Relaxed structures: ZnAlSiN3

In ZnAlSiN3, one Al atom in 6 was replaced by B or Pb. All runs used one cell of 36 atoms, in which the atoms and the lattice relaxed.

ZnAlSiN3 (P1), relaxed in r2SCAN (VASP):
36
Lattice="4.6497 2.6852 -4.9612 -0.0063 -5.3703 -4.967 -4.6628 2.6855 -4.9732" pbc="T T T"
N 1.608 -1.082 -11.917
N -0.213 1.807 -11.776
N -1.437 -0.737 -11.648
Si -1.557 -0.877 -9.877
Zn 1.543 -0.886 -9.89
Al -0.028 1.799 -9.902
N -3.045 -1.602 -9.439
N 1.611 1.083 -9.433
N -0.21 -1.807 -9.293
N -0.21 3.564 -9.293
N 3.223 -1.947 -9.158
N -1.434 0.738 -9.164
Zn -3.111 -1.799 -7.412
Al -0.024 -1.798 -7.418
Si 3.102 -1.808 -7.387
Si -1.554 0.877 -7.394
Zn 1.545 0.886 -7.406
Al -0.025 3.572 -7.418
N -3.042 1.603 -6.956
N 1.614 -1.083 -6.949
N -0.207 -3.563 -6.809
N -0.207 1.807 -6.809
N -1.431 -0.738 -6.681
N 3.225 1.948 -6.675
Al -0.021 -3.572 -4.935
Si -1.55 -0.877 -4.91
Zn 1.55 -0.886 -4.922
Zn -3.107 1.8 -4.929
Al -0.021 1.799 -4.935
Si 3.106 1.808 -4.904
N 1.617 1.083 -4.466
N -0.203 -1.807 -4.326
N -1.427 0.738 -4.197
Al -0.018 -1.799 -2.451
Si -1.548 0.877 -2.426
Zn 1.552 0.886 -2.439

ZnAlSiN3 (started in P1), relaxed in PBEsol (VASP) (doubtful: it relaxed to a cell whose proportions differ from the given one's by over 8%):
{"group": "Cc", "cell": {"a": 9.309, "b": 5.369, "c": 4.979, "beta": 90.14}, "sites": [["Al", "4a", 0.0014, 0.3343, 0.5067], ["N", "4a", 0.02, 0.3356, 0.1287], ["N", "4a", 0.1539, 0.1381, 0.6551], ["N", "4a", 0.3257, 0.3014, 0.1024], ["Si", "4a", 0.1661, 0.1637, 0.012], ["Zn", "4a", 0.3328, 0.3344, 0.5072]]}

B substituting for Al in ZnAlSiN3 (P1), 1 in 6, relaxed in r2SCAN (VASP):
36
Lattice="4.6051 2.6526 -4.9256 0.0012 -5.32 -4.9324 -4.6098 2.6566 -4.9277" pbc="T T T"
N 1.598 -1.057 -11.81
N -0.301 1.793 -11.676
N -1.406 -0.766 -11.516
Zn 1.505 -0.899 -9.787
Al -0.026 1.78 -9.831
Si -1.518 -0.886 -9.736
N -3.022 -1.593 -9.358
N 1.616 1.071 -9.394
N -0.185 3.529 -9.217
N 3.19 -1.924 -9.102
N -1.408 0.736 -9.089
N -0.19 -1.795 -9.019
B -0.012 -1.806 -7.388
Zn 1.521 0.837 -7.367
Al -0.012 3.533 -7.36
Zn -3.078 -1.765 -7.342
Si 2.991 -1.828 -7.341
Si -1.479 0.826 -7.329
N 1.406 -1.193 -6.973
N -2.974 1.532 -6.879
N -0.183 -3.343 -6.837
N -1.268 -0.834 -6.698
N -0.169 1.792 -6.722
N 3.233 1.982 -6.632
Al -0.015 -3.501 -4.936
Si -1.487 -0.888 -4.908
Zn 1.52 -0.9 -4.942
Zn -3.06 1.778 -4.885
Si 3.09 1.796 -4.879
Al 0.006 1.799 -4.843
N 1.627 1.04 -4.439
N -0.174 -1.787 -4.273
N -1.401 0.731 -4.185
Al -0.015 -1.778 -2.428
Si -1.516 0.937 -2.429
Zn 1.538 0.868 -2.413

B substituting for Al in ZnAlSiN3 (P1), 1 in 6, relaxed in PBEsol (VASP) (doubtful: it relaxed to a cell whose proportions differ from the given one's by over 8%):
36
Lattice="4.6025 2.6523 -4.9351 -0.0003 -5.3149 -4.9409 -4.6075 2.6549 -4.9383" pbc="T T T"
N 1.593 -1.037 -11.822
N -0.294 1.788 -11.702
N -1.418 -0.768 -11.538
Al -0.023 1.777 -9.851
Si -1.519 -0.888 -9.753
Zn 1.504 -0.897 -9.809
N -3.023 -1.606 -9.368
N 1.617 1.06 -9.402
N -0.175 3.532 -9.239
N 3.176 -1.916 -9.12
N -1.419 0.742 -9.109
N -0.182 -1.785 -9.025
Zn -3.082 -1.757 -7.362
B -0.019 -1.795 -7.398
Si 2.98 -1.823 -7.353
Zn 1.526 0.839 -7.382
Al -0.012 3.535 -7.376
Si -1.478 0.827 -7.343
N 1.394 -1.18 -6.979
N -0.176 -3.332 -6.857
N -2.971 1.544 -6.885
N -1.266 -0.845 -6.72
N -0.157 1.787 -6.736
N 3.219 1.98 -6.648
Zn 1.523 -0.905 -4.956
Al -0.015 -3.502 -4.95
Si -1.486 -0.889 -4.921
Zn -3.057 1.772 -4.899
Si 3.085 1.794 -4.889
Al 0.009 1.8 -4.849
N 1.626 1.023 -4.437
N -0.162 -1.781 -4.284
N -1.41 0.734 -4.197
Al -0.014 -1.774 -2.434
Si -1.518 0.942 -2.435
Zn 1.534 0.87 -2.42

Pb substituting for Al in ZnAlSiN3 (P1), 1 in 6, spin-polarized, relaxed in r2SCAN (VASP):
36
Lattice="4.698 2.7221 -5.0336 -0.0141 -5.4334 -5.0409 -4.7221 2.7198 -5.0573" pbc="T T T"
N 1.625 -1.099 -12.144
N -0.136 1.82 -11.955
N -1.515 -0.705 -11.888
Si -1.618 -0.867 -10.118
Zn 1.585 -0.854 -10.132
Al -0.041 1.819 -10.039
N -0.208 -1.828 -9.846
N -3.07 -1.62 -9.583
N 1.599 1.089 -9.529
N -0.247 3.607 -9.424
N 3.234 -1.962 -9.262
N -1.459 0.711 -9.297
Zn -3.13 -1.828 -7.551
Pb 0.032 -1.8 -7.585
Si 3.216 -1.795 -7.484
Si -1.633 0.903 -7.515
Zn 1.572 0.946 -7.52
Al -0.049 3.612 -7.504
N -3.112 1.662 -7.091
N -0.241 1.791 -6.973
N 1.904 -0.897 -6.874
N -0.209 -3.859 -6.781
N -1.68 -0.632 -6.669
N 3.227 1.938 -6.747
Al -0.045 1.776 -5.1
Zn -3.169 1.827 -5.018
Si 3.119 1.834 -4.953
Al -0.028 -3.647 -4.944
Si -1.622 -0.869 -4.933
Zn 1.57 -0.868 -4.901
N 1.602 1.139 -4.515
N -0.239 -1.83 -4.389
N -1.442 0.748 -4.228
Al -0.03 -1.825 -2.472
Zn 1.559 0.885 -2.497
Si -1.578 0.826 -2.444

Pb substituting for Al in ZnAlSiN3 (P1), 1 in 6, spin-polarized, relaxed in PBEsol (VASP) (doubtful: it relaxed to a cell whose proportions differ from the given one's by over 8%):
36
Lattice="4.6974 2.7195 -5.0433 -0.0103 -5.4315 -5.0488 -4.7164 2.7186 -5.0615" pbc="T T T"
N 1.634 -1.084 -12.152
N -0.128 1.816 -11.974
N -1.518 -0.71 -11.906
Si -1.613 -0.871 -10.13
Zn 1.598 -0.858 -10.145
Al -0.035 1.817 -10.054
N -0.187 -1.824 -9.859
N -3.06 -1.636 -9.583
N 1.603 1.073 -9.538
N -0.227 3.611 -9.438
N 3.226 -1.959 -9.282
N -1.463 0.714 -9.312
Zn -3.129 -1.826 -7.559
Pb 0.026 -1.8 -7.598
Si 3.208 -1.793 -7.5
Si -1.629 0.904 -7.526
Zn 1.571 0.948 -7.536
Al -0.042 3.614 -7.511
N -3.105 1.673 -7.086
N -0.226 1.787 -6.986
N 1.891 -0.89 -6.886
N -0.188 -3.861 -6.795
N 3.219 1.934 -6.761
N -1.684 -0.637 -6.681
Al -0.039 1.769 -5.106
Al -0.02 -3.647 -4.95
Zn -3.156 1.821 -5.027
Si 3.121 1.83 -4.963
Si -1.618 -0.872 -4.938
Zn 1.572 -0.875 -4.916
N 1.606 1.119 -4.517
N -0.224 -1.825 -4.397
N -1.449 0.753 -4.236
Al -0.027 -1.82 -2.475
Zn 1.566 0.887 -2.508
Si -1.577 0.831 -2.447
